Relaxed structures: BiSb3Se3Te3

Biaxial strain was applied to a sheet of BiSb3Se3Te3 in its plane. Positive strain is tensile. Only the atoms relaxed in the strained cells.

A sheet of BiSb3Se3Te3, -1.2% biaxial strain in its plane, relaxed in PBEsol (GPAW):
10
Lattice="0 -7.0852 0 4.0919 0 0 0 0 20.1158" pbc="T T F"
Te 2.046 -5.824 6.435
Se 0 -2.432 6.667
Sb 0 -4.671 8.195
Bi 2.046 -1.2 8.237
Se 0 -7.078 10.095
Se 2.046 -3.562 10.083
Sb 2.046 -5.914 11.924
Sb 0 -2.367 11.859
Te 2.046 -1.2 13.643
Te 0 -4.721 13.663

A sheet of BiSb3Se3Te3, +1.2% biaxial strain in its plane, relaxed in PBEsol (GPAW):
10
Lattice="0 -7.2573 0 4.1913 0 0 0 0 20.1158" pbc="T T F"
Te 2.096 -5.951 6.533
Se 0 -2.507 6.751
Sb 0 -4.773 8.247
Bi 2.096 -1.24 8.277
Se 2.096 -3.634 10.092
Se 0 -0.01 10.085
Sb 0 -2.418 11.816
Sb 2.096 -6.062 11.871
Te 0 -4.846 13.569
Te 2.096 -1.218 13.56

A sheet of BiSb3Se3Te3, +2.4% biaxial strain in its plane, relaxed in PBEsol (GPAW):
10
Lattice="0 -7.3434 0 4.241 0 0 0 0 20.1158" pbc="T T F"
Te 2.121 -6.012 6.582
Se 0 -2.546 6.792
Sb 0 -4.821 8.27
Bi 2.121 -1.261 8.299
Se 2.121 -3.664 10.096
Se 0 -0.025 10.081
Sb 2.121 -6.138 11.849
Sb 0 -2.441 11.791
Te 0 -4.912 13.522
Te 2.121 -1.224 13.519
